Relaxed structures: CeNiSb2

One point defect at a time was put into CeNiSb2: Ni vacancy; Sb vacancy (4-fold site); Ce vacancy. The perfect cell has 32 atoms. Its lattice was held, and the atoms relaxed.

CeNiSb2 (P4/nmm), relaxed in r2SCAN:
{"group": "P4/nmm", "origin": 2, "cell": {"a": 4.372, "c": 9.579}, "sites": [["Ce", "2c", 0.25, 0.25, 0.2362], ["Ni", "2a", 0.25, 0.75, 0], ["Sb", "2b", 0.25, 0.75, 0.5], ["Sb", "2c", 0.25, 0.25, 0.8624]]}

A neutral Ni vacancy in CeNiSb2 (P4/nmm), 32-atom cell, relaxed in r2SCAN:
{"group": "I-4m2", "cell": {"a": 8.744, "c": 19.159}, "sites": [["Ce", "8i", 0, 0.2493, 0.8826], ["Ce", "8i", 0, 0.2524, 0.3822], ["Ni", "2b", 0, 0, 0.5], ["Ni", "4f", 0, 0.5, 0.0006], ["Ni", "8g", 0.2499, 0.2499, 0], ["Sb", "2c", 0, 0.5, 0.25], ["Sb", "2d", 0, 0.5, 0.75], ["Sb", "4e", 0, 0, 0.2503], ["Sb", "8h", 0.2495, 0.2505, 0.25], ["Sb", "8i", 0, 0.246, 0.0666], ["Sb", "8i", 0, 0.2496, 0.5691]]}

A neutral Ni vacancy in CeNiSb2 (P4/nmm), 32-atom cell, relaxed in PBEsol:
{"group": "I-4m2", "cell": {"a": 8.662, "c": 18.7}, "sites": [["Ce", "8i", 0, 0.2492, 0.8833], ["Ce", "8i", 0, 0.2528, 0.3832], ["Ni", "2b", 0, 0, 0.5], ["Ni", "4f", 0, 0.5, 0.0003], ["Ni", "8g", 0.2481, 0.2481, 0.5], ["Sb", "2c", 0, 0.5, 0.25], ["Sb", "2d", 0, 0.5, 0.75], ["Sb", "4e", 0, 0, 0.2504], ["Sb", "8h", 0.2493, 0.2507, 0.25], ["Sb", "8i", 0, 0.2447, 0.069], ["Sb", "8i", 0, 0.2496, 0.5732]]}

A neutral Ce vacancy in CeNiSb2 (P4/nmm), 32-atom cell, relaxed in r2SCAN:
{"group": "I4mm", "cell": {"a": 8.744, "c": 19.159}, "sites": [["Ce", "2a", 0, 0, 0.6191], ["Ce", "4b", 0, 0.5, 0.1201], ["Ce", "8c", 0.249, 0.249, 0.3817], ["Ni", "8d", 0, 0.2698, 0.5017], ["Ni", "8d", 0, 0.2711, 0.9987], ["Sb", "2a", 0, 0, 0.4414], ["Sb", "2a", 0, 0, 0.9404], ["Sb", "4b", 0, 0.5, 0.4214], ["Sb", "8c", 0.2452, 0.2452, 0.0675], ["Sb", "8d", 0, 0.2463, 0.249], ["Sb", "8d", 0, 0.2484, 0.7513]]}

A neutral Ce vacancy in CeNiSb2 (P4/nmm), 32-atom cell, relaxed in PBEsol:
{"group": "I4mm", "cell": {"a": 8.662, "c": 18.7}, "sites": [["Ce", "2a", 0, 0, 0.6177], ["Ce", "4b", 0, 0.5, 0.1194], ["Ce", "8c", 0.2488, 0.2488, 0.3829], ["Ni", "8d", 0, 0.2719, 0.5017], ["Ni", "8d", 0, 0.2739, 0.9984], ["Sb", "2a", 0, 0, 0.4392], ["Sb", "2a", 0, 0, 0.9392], ["Sb", "4b", 0, 0.5, 0.416], ["Sb", "8c", 0.2439, 0.2439, 0.0709], ["Sb", "8d", 0, 0.2472, 0.2487], ["Sb", "8d", 0, 0.2484, 0.7514]]}
